Relaxed structures: Zn2HfO4

In Zn2HfO4, a fraction x of the Zn atoms was replaced by Mg. Every composition used one cell of 7 atoms with 2 of these sites, and the atoms and the lattice relaxed.

Zn2HfO4 (C2/m), relaxed in vdW-DF3-opt2 (Quantum ESPRESSO):
{"group": "C2/m", "cell": {"a": 10.9, "b": 3.251, "c": 5.261, "beta": 108.35}, "sites": [["Hf", "2a", 0, 0, 0], ["O", "4i", 0.0927, 0.5, 0.8859], ["O", "4i", 0.1405, 0, 0.3777], ["Zn", "4i", 0.1686, 0.5, 0.6076]]}

Zn2HfO4 (C2/m), relaxed in PBEsol+U (VASP):
{"group": "C2/m", "cell": {"a": 10.966, "b": 3.219, "c": 5.105, "beta": 106.33}, "sites": [["Hf", "2a", 0, 0, 0], ["O", "4i", 0.0811, 0.5, 0.852], ["O", "4i", 0.1477, 0, 0.3614], ["Zn", "4i", 0.1635, 0.5, 0.5808]]}

MgZnHfO4 (Cm), relaxed in r2SCAN (our DFT code):
{"group": "Cm", "cell": {"a": 11.191, "b": 3.272, "c": 5.128, "beta": 106.42}, "sites": [["Hf", "2a", 0.0008, 0, 0.9971], ["Mg", "2a", 0.1539, 0.5, 0.5491], ["O", "2a", 0.0693, 0.5, 0.8287], ["O", "2a", 0.1535, 0, 0.3405], ["O", "2a", 0.3436, 0.5, 0.662], ["O", "2a", 0.4375, 0, 0.186], ["Zn", "2a", 0.3414, 0, 0.4365]]}

MgZnHfO4 (Cm), relaxed in vdW-DF3-opt2 (Quantum ESPRESSO):
{"group": "Cm", "cell": {"a": 11.247, "b": 3.272, "c": 5.159, "beta": 106.84}, "sites": [["Hf", "2a", 0.0012, 0, 0.9976], ["Mg", "2a", 0.1583, 0.5, 0.5631], ["O", "2a", 0.0741, 0.5, 0.8402], ["O", "2a", 0.1499, 0, 0.3496], ["O", "2a", 0.3466, 0.5, 0.6551], ["O", "2a", 0.4313, 0, 0.1701], ["Zn", "2a", 0.3387, 0, 0.4244]]}

MgZnHfO4 (Cm), relaxed in PBEsol+U (VASP):
{"group": "Cm", "cell": {"a": 11.062, "b": 3.254, "c": 5.081, "beta": 105.92}, "sites": [["Hf", "2a", 0, 0, 0.998], ["Mg", "2a", 0.1501, 0.5, 0.5378], ["O", "2a", 0.066, 0.5, 0.8246], ["O", "2a", 0.1573, 0, 0.3296], ["O", "2a", 0.3426, 0.5, 0.6639], ["O", "2a", 0.4407, 0, 0.1986], ["Zn", "2a", 0.3432, 0, 0.4475]]}

MgZnHfO4 (Cm), relaxed in r2SCAN+D3(BJ)-ATM (our DFT code):
{"group": "Cm", "cell": {"a": 11.164, "b": 3.267, "c": 5.118, "beta": 106.42}, "sites": [["Hf", "2a", 0.0008, 0, 0.9969], ["Mg", "2a", 0.1535, 0.5, 0.548], ["O", "2a", 0.0693, 0.5, 0.8282], ["O", "2a", 0.1537, 0, 0.3399], ["O", "2a", 0.3432, 0.5, 0.6627], ["O", "2a", 0.438, 0, 0.1872], ["Zn", "2a", 0.3415, 0, 0.4371]]}
